Relaxed structures: YCo2Si2

Hydrostatic pressure was applied to YCo2Si2. The atoms and the lattice relaxed at each pressure.

YCo2Si2 (I4/mmm), relaxed in AM05 (VASP):
{"group": "I4/mmm", "cell": {"a": 3.828, "c": 9.662}, "sites": [["Co", "4d", 0, 0.5, 0.25], ["Si", "4e", 0, 0, 0.3715], ["Y", "2a", 0, 0, 0]]}

YCo2Si2 (I4/mmm), relaxed in OFR2 (VASP):
{"group": "I4/mmm", "cell": {"a": 3.836, "c": 9.688}, "sites": [["Co", "4d", 0, 0.5, 0.25], ["Si", "4e", 0, 0, 0.3711], ["Y", "2a", 0, 0, 0]]}

YCo2Si2 (I4/mmm), relaxed in vdW-DF-C09 (SIESTA):
{"group": "I4/mmm", "cell": {"a": 3.861, "c": 9.661}, "sites": [["Co", "4d", 0, 0.5, 0.25], ["Si", "4e", 0, 0, 0.3724], ["Y", "2a", 0, 0, 0]]}

YCo2Si2 (I4/mmm), at 5 GPa, relaxed in r2SCAN (VASP):
{"group": "I4/mmm", "cell": {"a": 3.817, "c": 9.61}, "sites": [["Co", "4d", 0, 0.5, 0.25], ["Si", "4e", 0, 0, 0.3714], ["Y", "2a", 0, 0, 0]]}

YCo2Si2 (I4/mmm), at 5 GPa, relaxed in PBEsol (GPAW):
{"group": "I4/mmm", "cell": {"a": 3.801, "c": 9.595}, "sites": [["Co", "4d", 0, 0.5, 0.25], ["Si", "4e", 0, 0, 0.3728], ["Y", "2a", 0, 0, 0]]}

YCo2Si2 (I4/mmm), at 5 GPa, relaxed in AM05 (VASP):
{"group": "I4/mmm", "cell": {"a": 3.791, "c": 9.564}, "sites": [["Co", "4d", 0, 0.5, 0.25], ["Si", "4e", 0, 0, 0.3724], ["Y", "2a", 0, 0, 0]]}

YCo2Si2 (I4/mmm), at 5 GPa, relaxed in OFR2 (VASP):
{"group": "I4/mmm", "cell": {"a": 3.8, "c": 9.584}, "sites": [["Co", "4d", 0, 0.5, 0.25], ["Si", "4e", 0, 0, 0.372], ["Y", "2a", 0, 0, 0]]}

YCo2Si2 (I4/mmm), at 5 GPa, relaxed in r2SCAN+rVV10 (VASP):
{"group": "I4/mmm", "cell": {"a": 3.81, "c": 9.592}, "sites": [["Co", "4d", 0, 0.5, 0.25], ["Si", "4e", 0, 0, 0.3716], ["Y", "2a", 0, 0, 0]]}

YCo2Si2 (I4/mmm), at 5 GPa, relaxed in vdW-DF-C09 (SIESTA):
{"group": "I4/mmm", "cell": {"a": 3.821, "c": 9.576}, "sites": [["Co", "4d", 0, 0.5, 0.25], ["Si", "4e", 0, 0, 0.3732], ["Y", "2a", 0, 0, 0]]}

YCo2Si2 (I4/mmm), at 10 GPa, relaxed in r2SCAN (VASP):
{"group": "I4/mmm", "cell": {"a": 3.786, "c": 9.518}, "sites": [["Co", "4d", 0, 0.5, 0.25], ["Si", "4e", 0, 0, 0.3721], ["Y", "2a", 0, 0, 0]]}

YCo2Si2 (I4/mmm), at 10 GPa, relaxed in PBEsol (GPAW):
{"group": "I4/mmm", "cell": {"a": 3.768, "c": 9.511}, "sites": [["Co", "4d", 0, 0.5, 0.25], ["Si", "4e", 0, 0, 0.3735], ["Y", "2a", 0, 0, 0]]}

YCo2Si2 (I4/mmm), at 10 GPa, relaxed in AM05 (VASP):
{"group": "I4/mmm", "cell": {"a": 3.758, "c": 9.481}, "sites": [["Co", "4d", 0, 0.5, 0.25], ["Si", "4e", 0, 0, 0.3731], ["Y", "2a", 0, 0, 0]]}

YCo2Si2 (I4/mmm), at 10 GPa, relaxed in OFR2 (VASP):
{"group": "I4/mmm", "cell": {"a": 3.768, "c": 9.496}, "sites": [["Co", "4d", 0, 0.5, 0.25], ["Si", "4e", 0, 0, 0.3727], ["Y", "2a", 0, 0, 0]]}

YCo2Si2 (I4/mmm), at 10 GPa, relaxed in r2SCAN+rVV10 (VASP):
{"group": "I4/mmm", "cell": {"a": 3.779, "c": 9.502}, "sites": [["Co", "4d", 0, 0.5, 0.25], ["Si", "4e", 0, 0, 0.3723], ["Y", "2a", 0, 0, 0]]}

YCo2Si2 (I4/mmm), at 10 GPa, relaxed in vdW-DF-C09 (SIESTA):
{"group": "I4/mmm", "cell": {"a": 3.786, "c": 9.499}, "sites": [["Co", "4d", 0, 0.5, 0.25], ["Si", "4e", 0, 0, 0.3739], ["Y", "2a", 0, 0, 0]]}

YCo2Si2 (I4/mmm), at 20 GPa, relaxed in r2SCAN (VASP):
{"group": "I4/mmm", "cell": {"a": 3.731, "c": 9.365}, "sites": [["Co", "4d", 0, 0.5, 0.25], ["Si", "4e", 0, 0, 0.3732], ["Y", "2a", 0, 0, 0]]}

YCo2Si2 (I4/mmm), at 20 GPa, relaxed in PBEsol (GPAW):
{"group": "I4/mmm", "cell": {"a": 3.713, "c": 9.37}, "sites": [["Co", "4d", 0, 0.5, 0.25], ["Si", "4e", 0, 0, 0.3746], ["Y", "2a", 0, 0, 0]]}

YCo2Si2 (I4/mmm), at 20 GPa, relaxed in AM05 (VASP):
{"group": "I4/mmm", "cell": {"a": 3.702, "c": 9.342}, "sites": [["Co", "4d", 0, 0.5, 0.25], ["Si", "4e", 0, 0, 0.3742], ["Y", "2a", 0, 0, 0]]}

YCo2Si2 (I4/mmm), at 20 GPa, relaxed in OFR2 (VASP):
{"group": "I4/mmm", "cell": {"a": 3.713, "c": 9.349}, "sites": [["Co", "4d", 0, 0.5, 0.25], ["Si", "4e", 0, 0, 0.3738], ["Y", "2a", 0, 0, 0]]}

YCo2Si2 (I4/mmm), at 20 GPa, relaxed in r2SCAN+rVV10 (VASP):
{"group": "I4/mmm", "cell": {"a": 3.725, "c": 9.352}, "sites": [["Co", "4d", 0, 0.5, 0.25], ["Si", "4e", 0, 0, 0.3733], ["Y", "2a", 0, 0, 0]]}

YCo2Si2 (I4/mmm), at 20 GPa, relaxed in vdW-DF-C09 (SIESTA):
{"group": "I4/mmm", "cell": {"a": 3.726, "c": 9.367}, "sites": [["Co", "4d", 0, 0.5, 0.25], ["Si", "4e", 0, 0, 0.3748], ["Y", "2a", 0, 0, 0]]}
